Relaxed structures: Bi2O2S

In Bi2O2S, every Bi atom was replaced by Sc, Sb or La. Each began in the structure of Bi2O2S, and the atoms and the lattice relaxed within its symmetry.

Bi2O2S (Pnnm), relaxed in r2SCAN+D3(BJ)-ATM (our DFT code):
{"group": "Pnnm", "cell": {"a": 3.879, "b": 11.918, "c": 3.834}, "sites": [["Bi", "4g", 0.0895, 0.3563, 0], ["O", "4g", 0.0622, 0.249, 0.5], ["S", "2a", 0, 0, 0]]}

Bi2O2S (Pnnm), relaxed in OFR2 (VASP):
{"group": "Pnnm", "cell": {"a": 3.861, "b": 11.897, "c": 3.828}, "sites": [["Bi", "4g", 0.0783, 0.3574, 0], ["O", "4g", 0.0569, 0.2492, 0.5], ["S", "2a", 0, 0, 0]]}

Bi2O2S (Pnnm), relaxed in LDA (CP2K):
{"group": "Pnnm", "cell": {"a": 3.828, "b": 11.872, "c": 3.816}, "sites": [["Bi", "4g", 0.0496, 0.3581, 0], ["O", "4g", 0.0369, 0.2497, 0.5], ["S", "2a", 0, 0, 0]]}

Sc2O2S (Immm), relaxed in PBEsol (our DFT code):
{"group": "Immm", "cell": {"a": 3.452, "b": 3.953, "c": 11.277}, "sites": [["O", "4i", 0, 0, 0.2762], ["S", "2a", 0, 0, 0], ["Sc", "4j", 0, 0.5, 0.3319]]}

Sc2O2S (Immm), relaxed in OFR2 (VASP):
{"group": "Immm", "cell": {"a": 3.462, "b": 3.961, "c": 11.301}, "sites": [["O", "4i", 0, 0, 0.2765], ["S", "2a", 0, 0, 0], ["Sc", "4j", 0, 0.5, 0.3322]]}

Sc2O2S (Immm), relaxed in LDA (CP2K):
{"group": "Immm", "cell": {"a": 3.422, "b": 3.91, "c": 11.175}, "sites": [["O", "4i", 0, 0, 0.276], ["S", "2a", 0, 0, 0], ["Sc", "4j", 0, 0.5, 0.3323]]}

Sb2O2S (Pnnm), unstable to distortion according to a learned potential, relaxed in PBEsol (our DFT code):
{"group": "Pnnm", "cell": {"a": 3.928, "b": 11.228, "c": 3.705}, "sites": [["O", "4g", 0.0741, 0.2487, 0.5], ["S", "2a", 0, 0, 0], ["Sb", "4g", 0.1453, 0.3587, 0]]}

Sb2O2S (Pnnm), unstable to distortion according to a learned potential, relaxed in r2SCAN+D3(BJ)-ATM (our DFT code):
{"group": "Pnnm", "cell": {"a": 4.123, "b": 11.17, "c": 3.691}, "sites": [["O", "4g", 0.0753, 0.2493, 0.5], ["S", "2a", 0, 0, 0], ["Sb", "4g", 0.1803, 0.3573, 0]]}

Sb2O2S (Pnnm), unstable to distortion according to a learned potential, relaxed in OFR2 (VASP):
{"group": "Pnnm", "cell": {"a": 4.028, "b": 11.186, "c": 3.695}, "sites": [["O", "4g", 0.0797, 0.2486, 0.5], ["S", "2a", 0, 0, 0], ["Sb", "4g", 0.1653, 0.3582, 0]]}

Sb2O2S (Pnnm), unstable to distortion according to a learned potential, relaxed in LDA (CP2K) (doubtful: it relaxed to a cell whose proportions differ from the given one's by over 8%):
{"group": "Pnnm", "cell": {"a": 3.87, "b": 11.251, "c": 3.711}, "sites": [["O", "4g", 0.0756, 0.2486, 0.5], ["S", "2a", 0, 0, 0], ["Sb", "4g", 0.1332, 0.3591, 0]]}

La2O2S (Pnnm), unstable to distortion according to a learned potential, relaxed in r2SCAN (our DFT code):
{"group": "Pnnm", "cell": {"a": 3.983, "b": 12.577, "c": 3.972}, "sites": [["La", "4g", 0.0668, 0.3505, 0], ["O", "4g", 0.0607, 0.2494, 0.5], ["S", "2a", 0, 0, 0]]}

La2O2S (Pnnm), unstable to distortion according to a learned potential, relaxed in PBEsol (our DFT code):
{"group": "Pnnm", "cell": {"a": 3.938, "b": 12.41, "c": 3.927}, "sites": [["La", "4g", 0.0674, 0.3516, 0], ["O", "4g", 0.0614, 0.2494, 0.5], ["S", "2a", 0, 0, 0]]}

La2O2S (Pnnm), unstable to distortion according to a learned potential, relaxed in OFR2 (VASP):
{"group": "Pnnm", "cell": {"a": 3.943, "b": 12.42, "c": 3.931}, "sites": [["La", "4g", 0.0692, 0.3514, 0], ["O", "4g", 0.063, 0.2493, 0.5], ["S", "2a", 0, 0, 0]]}

La2O2S (Pnnm), unstable to distortion according to a learned potential, relaxed in LDA (CP2K):
{"group": "Pnnm", "cell": {"a": 3.919, "b": 12.354, "c": 3.911}, "sites": [["La", "4g", 0.0577, 0.3523, 0], ["O", "4g", 0.0531, 0.2495, 0.5], ["S", "2a", 0, 0, 0]]}
